Crystal record: Sn5S2Te3 (R-3m)

This crystal was built from Ge5S2Te3 (Cm; itself made from GeTe by substitution) by replacing Ge by Pb, then replacing Pb by Sn.

Method
Structure relaxed by r2SCAN in the program VASP. Relaxed separately: PBEsol (VASP) and the machine-learned potential PET-OMAD-S.

Computing times, on virtual CPUs of a shared Intel Xeon server
Method | k-points | One run
r2SCAN (VASP) | 8×8×8 | 3.3 min on 8 CPUs
PBEsol (VASP) | 8×8×8 | 3.5 min on 4 CPUs
HSE06 (VASP) | 4×4×4 | 42 min on 16 CPUs
PET-OMAD-S | n/a | under 1 s on 1 CPU
One run is the wall time to compute the 10-atom cell from scratch, at fixed geometry with those k-points, plus any analysis of its bands, orbitals and charges, which differs between methods.

The formation energy's elemental references include the S8 molecule.

Structure
The crystal is trigonal, R-3m (No. 166, hexagonal axes), with a = 4.355 Å, c = 52.900 Å. Its sites are S 6c (0, 0, 0.1013); Sn 6c (0, 0, 0.4056), 6c (0, 0, 0.2029), 3a (0, 0, 0); Te 3b (0, 0, 1/2), 6c (0, 0, 0.2971).

Properties
Method | Formation energy (eV/atom) | Volume per atom (Å³) | Bulk modulus (GPa)
r2SCAN | −0.295 | 28.96 | n/a
PBEsol | −0.341 | 27.86 | n/a
PET-OMAD-S | −0.346 | 27.84 | 50

It has no band gap in r2SCAN.

Stability
At 0 K, PET-OMAD-S finds no imaginary vibration in a supercell of 40 atoms.